Relaxed structures: Sc6As2S

Films of Sc6As2S with (110) faces were cut to different thicknesses. Each has the bulk's composition, and bare surfaces. Indices refer to the conventional cell of the ordered crystal (C2/m). The in-plane lattice was held at the bulk's, and all atoms relaxed.

The (110) surface of Sc6As2S (C2/m), 3.5 Å film, relaxed in r2SCAN:
9
Lattice="8.6499 -0.0198 0 -0.0153 5.9519 0 0 0 15.5254" pbc="T T F"
Sc 4.743 1.166 6.396
Sc 8.229 0.869 6.615
As 2.178 1.699 7.159
Sc 2.639 4.777 7.619
S -0.013 4.76 7.763
Sc 5.986 4.724 7.906
As 6.462 1.85 8.367
Sc 0.411 2.68 8.91
Sc 3.897 2.383 9.129

The (110) surface of Sc6As2S (C2/m), 3.5 Å film, relaxed in PBEsol:
9
Lattice="8.565 -0.0003 0 -0.0019 5.8659 0 0 0 15.5254" pbc="T T F"
Sc 4.714 1.159 6.401
Sc 8.147 0.906 6.638
As 2.184 1.7 7.142
Sc 2.59 4.737 7.594
S -0.002 4.692 7.763
Sc 5.971 4.646 7.931
As 6.379 1.817 8.383
Sc 0.416 2.611 8.888
Sc 3.849 2.358 9.124

The (110) surface of Sc6As2S (C2/m), 7.0 Å film, relaxed in r2SCAN:
18
Lattice="8.6499 -0.0198 0 -0.0153 5.9519 0 0 0 19.0464" pbc="T T F"
Sc 4.742 1.09 6.569
Sc 8.237 0.913 6.656
As 2.153 1.869 6.879
Sc 6.172 4.176 7.598
S 0.001 4.642 7.588
Sc 2.406 5.323 8.068
As 6.525 1.64 8.607
Sc 0.538 2.622 9.099
Sc 3.789 2.554 9.084
Sc 8.09 5.688 9.947
Sc 4.838 5.756 9.962
As 2.118 0.718 10.44
Sc 6.222 2.986 10.979
Sc 2.455 4.133 11.448
S 8.626 3.668 11.458
As 6.49 0.489 12.167
Sc 0.405 1.444 12.391
Sc 3.901 1.268 12.477

The (110) surface of Sc6As2S (C2/m), 7.0 Å film, relaxed in PBEsol:
18
Lattice="8.565 -0.0003 0 -0.0019 5.8659 0 0 0 19.0464" pbc="T T F"
Sc 4.712 1.128 6.61
Sc 8.146 1.01 6.709
As 2.159 1.934 6.946
Sc 6.123 4.08 7.575
S -0.002 4.594 7.567
Sc 2.384 5.243 8.013
As 6.445 1.633 8.672
Sc 0.521 2.61 9.121
Sc 3.78 2.557 9.125
Sc 8.041 5.599 9.925
Sc 4.782 5.652 9.921
As 2.118 0.71 10.374
Sc 6.177 2.966 11.033
S -0.001 3.615 11.48
Sc 2.439 4.128 11.472
As 6.405 0.409 12.1
Sc 0.417 1.333 12.338
Sc 3.851 1.215 12.437

The (110) surface of Sc6As2S (C2/m), 10.6 Å film, relaxed in r2SCAN:
27
Lattice="8.6499 -0.0198 0 -0.0153 5.9519 0 0 0 22.5674" pbc="T T F"
Sc 4.764 1.105 6.536
Sc 8.2 0.925 6.605
As 2.163 1.888 6.845
Sc 6.155 4.161 7.555
S 8.632 4.643 7.566
Sc 2.38 5.377 8.038
As 6.498 1.576 8.614
Sc 0.514 2.612 8.997
Sc 3.811 2.576 9.063
Sc 8.107 5.655 9.947
Sc 4.78 5.692 10.025
As 2.119 0.822 10.409
Sc 6.256 2.849 11.038
S -0.01 3.569 11.284
Sc 2.374 4.269 11.529
As 6.526 0.344 12.158
Sc 3.85 1.426 12.543
Sc 0.523 1.463 12.621
Sc 4.819 4.542 13.504
Sc 8.116 4.506 13.57
As 2.132 5.542 13.953
Sc 6.25 1.741 14.529
S -0.001 2.475 15.001
Sc 2.475 2.957 15.013
As 6.467 5.23 15.722
Sc 3.881 0.061 16.031
Sc 0.446 0.241 15.963

The (110) surface of Sc6As2S (C2/m), 10.6 Å film, relaxed in PBEsol:
27
Lattice="8.565 -0.0003 0 -0.0019 5.8659 0 0 0 22.5674" pbc="T T F"
Sc 4.718 1.118 6.576
Sc 8.125 0.999 6.663
As 2.168 1.934 6.911
Sc 6.108 4.103 7.588
S 8.551 4.623 7.581
Sc 2.366 5.303 8.046
As 6.411 1.558 8.656
Sc 0.497 2.599 9.022
Sc 3.791 2.576 9.097
Sc 4.741 5.605 10.032
Sc 8.057 5.602 9.961
As 2.119 0.829 10.414
Sc 6.21 2.825 11.053
S -0.002 3.517 11.284
Sc 2.352 4.209 11.514
As 6.444 0.34 12.154
Sc 3.82 1.429 12.535
Sc 0.504 1.433 12.607
Sc 8.064 4.435 13.546
Sc 4.77 4.458 13.47
As 2.151 5.476 13.912
Sc 6.195 1.731 14.522
S 0.011 2.411 14.986
Sc 2.453 2.931 14.98
As 6.393 5.101 15.657
Sc 0.438 0.169 15.905
Sc 3.845 0.05 15.991

The (110) surface of Sc6As2S (C2/m), 14.1 Å film, relaxed in r2SCAN:
36
Lattice="8.6499 -0.0198 0 -0.0153 5.9519 0 0 0 26.0884" pbc="T T F"
Sc 4.772 1.11 6.521
Sc 8.203 0.93 6.591
As 2.172 1.892 6.833
Sc 6.16 4.149 7.532
S 8.635 4.638 7.534
Sc 2.386 5.367 8.009
As 6.5 1.578 8.604
Sc 0.519 2.609 8.979
Sc 3.819 2.578 9.057
Sc 8.112 5.648 9.912
Sc 4.79 5.694 9.994
As 2.138 0.814 10.379
Sc 6.256 2.856 11.032
S -0.005 3.577 11.262
Sc 2.373 4.291 11.519
As 6.507 0.295 12.149
Sc 0.505 1.444 12.528
Sc 3.861 1.423 12.525
Sc 4.772 4.504 13.563
Sc 8.128 4.483 13.56
As 2.126 5.632 13.94
Sc 6.26 1.636 14.57
S 8.638 2.35 14.826
Sc 2.377 3.07 15.057
As 6.494 5.112 15.709
Sc 3.843 0.233 16.094
Sc 0.521 0.279 16.176
Sc 4.814 3.349 17.031
Sc 8.114 3.317 17.11
As 2.133 4.348 17.484
Sc 6.247 0.56 18.079
S -0.002 1.289 18.555
Sc 2.473 1.778 18.556
As 6.461 4.035 19.255
Sc 0.43 4.997 19.497
Sc 3.861 4.816 19.567

The (110) surface of Sc6As2S (C2/m), 14.1 Å film, relaxed in PBEsol:
36
Lattice="8.565 -0.0003 0 -0.0019 5.8659 0 0 0 26.0884" pbc="T T F"
Sc 4.726 1.124 6.586
Sc 8.128 1.009 6.669
As 2.175 1.943 6.92
Sc 6.112 4.092 7.583
S 8.552 4.62 7.568
Sc 2.37 5.296 8.031
As 6.415 1.57 8.668
Sc 0.5 2.603 9.028
Sc 3.795 2.583 9.112
Sc 8.06 5.599 9.942
Sc 4.745 5.613 10.012
As 2.135 0.818 10.397
Sc 6.208 2.845 11.068
S 0.002 3.538 11.288
Sc 2.353 4.237 11.538
As 6.418 0.292 12.15
Sc 0.492 1.418 12.525
Sc 3.825 1.433 12.529
Sc 4.736 4.427 13.56
Sc 8.069 4.442 13.564
As 2.143 5.568 13.938
Sc 6.208 1.623 14.55
S 8.559 2.322 14.8
Sc 2.354 3.016 15.02
As 6.426 5.042 15.692
Sc 3.816 0.248 16.076
Sc 0.502 0.262 16.147
Sc 4.766 3.278 16.977
Sc 8.061 3.257 17.06
As 2.147 4.29 17.421
Sc 6.191 0.564 18.057
S 0.01 1.24 18.521
Sc 2.449 1.769 18.506
As 6.386 3.918 19.168
Sc 0.434 4.851 19.419
Sc 3.835 4.737 19.503
